Computed properties of Sr2CaSbCl3 (P4/mmm)

This crystal was modelled from Sr2CaSbBr3 (P4/mmm) by replacing Br by Cl.

Method
We optimised the atoms and lattice with plane-wave r2SCAN in our DFT code, keeping the symmetry. We then ran the hybrid HSE06 (VASP) on the result. For comparison we relaxed it with PBEsol (our DFT code).

Computing times, on virtual CPUs of a shared AMD EPYC server
Method | k-points | One run
r2SCAN (our DFT code) | 4×4×4 | 32 s on 1 CPU
PBEsol (our DFT code) | 4×4×4 | 15 s on 1 CPU
rMGGAC (VASP) | 4×4×4 | not given
HSE06 (VASP) | 3×3×3 | not given
HISS (our DFT code) | 3×3×3 | 38 s on 1 CPU
One run is the wall time to compute the 7-atom cell from scratch, at fixed geometry with those k-points, plus any analysis of its bands, orbitals and charges, which differs between methods.

A machine-learned potential finds that this structure, once disturbed, distorts and gains at least 6 meV per atom. Spin-orbit coupling is left out of the properties listed below, though the crystal holds Sb. A review of the runs doubts the band gap, harmonic-mean electron mass and harmonic-mean hole mass from rMGGAC (VASP), as the run may have ended in a false, metastable or unconverged electronic or spin state.

Structure
The crystal is tetragonal (P4/mmm). Its primitive cell in extended XYZ format, in Å:
7
Lattice="6.2683 0 0 0 6.2683 0 0 0 6.029" pbc="T T T"
Ca 0 0 0
Cl 3.134 3.134 3.014
Cl 0 3.134 0
Cl 3.134 0 0
Sr 0 3.134 3.014
Sr 3.134 0 3.014
Sb 0 0 3.014

Sr has 4 Cl at 3.01 to 3.13 and 2 Sb at 3.13 Å; Ca has 4 Cl at 3.13 and 2 Sb at 3.01 Å.

Properties
Property | r2SCAN | HSE06 | PBEsol
Band gap (eV) | 1.97 | 2.42 | 1.47
Formation energy (eV/atom) | −2.201 | n/a | −1.941
Volume per atom (Å³) | 33.84 | n/a | 32.65
Bulk modulus (GPa) | n/a | n/a | 31
Harmonic-mean electron mass (m_e) | 0.472 | n/a | 0.432
Harmonic-mean hole mass (m_e) | 0.38 | n/a | 0.32

In r2SCAN the gap is direct; the valence edge is mainly Sb p; the conduction edge is mainly Sr d and Ca d.

Stability
At 0 K, r2SCAN finds it unstable, with imaginary vibration at the zone centre (down to 77i cm⁻¹).